Relaxed structures: HfZrGe2O8

In HfZrGe2O8, every Zr atom was replaced by Ti, Nb or Sn. Each began in the structure of HfZrGe2O8, and the atoms and the lattice relaxed within its symmetry.

HfTiGe2O8 (I-4m2), relaxed in PBE (GPAW):
{"group": "I-4m2", "cell": {"a": 6.616, "c": 6.3}, "sites": [["Ge", "2b", 0, 0, 0.5], ["Ge", "2d", 0, 0.5, 0.75], ["Hf", "2a", 0, 0, 0], ["O", "8i", 0, 0.1936, 0.3031], ["O", "8i", 0, 0.3145, 0.9516], ["Ti", "2c", 0, 0.5, 0.25]]}

HfTiGe2O8 (I-4m2), held on the lattice of HfZrGe2O8, relaxed in PBE (GPAW):
{"group": "I-4m2", "cell": {"a": 6.765, "c": 6.331}, "sites": [["Ge", "2b", 0, 0, 0.5], ["Ge", "2d", 0, 0.5, 0.75], ["Hf", "2a", 0, 0, 0], ["O", "8i", 0, 0.1909, 0.3019], ["O", "8i", 0, 0.3158, 0.9521], ["Ti", "2c", 0, 0.5, 0.25]]}
